Tetragonal HfSiS4 from first principles

HfSiS4 was modelled from HfSiO4 (I41/amd) by replacing O by S.

Method
VASP relaxed the cell in r2SCAN, with PBE PAW potentials (Si, S, Hf_pv), a 520 eV cutoff, Gaussian smearing of 0.02 eV. That geometry also served for the hybrid PBE0@PBE (GPAW). A copy was also relaxed with PBEsol (VASP) and the machine-learned potential MACE-MPA-0.

Computing times, on virtual CPUs of a shared server
Method | k-points | One run
r2SCAN (VASP) | 5×5×5 | not given
r2SCAN (GPAW) | 5×5×5 | 27 min on 8 CPUs
PBEsol (VASP) | 5×5×5 | not given
TPSS (Quantum ESPRESSO) | 5×5×5 | not given
PBE0@PBE (GPAW) | 3×3×3 | 3.5 min on 4 CPUs
MACE-MPA-0 | n/a | under 1 s on 1 CPU
One run is the wall time to compute the 12-atom cell from scratch, at fixed geometry with those k-points, plus any analysis of its bands, orbitals and charges, which differs between methods.

The PBE0@PBE k-mesh misses a band edge, which was reached by a step of 0.17 eV along the r2SCAN bands. The formation energy's elemental references include the S8 molecule.

Structure
The crystal is tetragonal, I41/amd (No. 141, origin choice 1), with a = 8.225 Å, c = 7.358 Å. Its sites are S 16h (0.318, 0, 0.048); Si 4b (0, 0, 1/2); Hf 4a (0, 0, 0). Hf has 8 S at 2.64 to 2.65 Å; Si has 4 S at 2.11 Å.

Stability
At 0 K, PBEsol finds it unstable, with imaginary vibration at the zone centre (down to 53i cm⁻¹).

Properties
Property | r2SCAN | PBE0@PBE | PBEsol | MACE-MPA-0
Band gap (eV) | 2.06 | 3.42 | 1.60 | n/a
Formation energy (eV/atom) | −1.170 | n/a | −1.056 | −0.969
Volume per atom (Å³) | 20.74 | n/a | 20.38 | 21.15
Mean static permittivity | n/a | n/a | 14.7 | n/a
Bulk modulus (GPa) | n/a | n/a | 95 | 80
Harmonic-mean electron mass (m_e) | 0.368 | n/a | 0.335 | n/a

In r2SCAN the gap is indirect; the valence edge is mainly S p; the conduction edge is mainly Si s, Hf d and S p.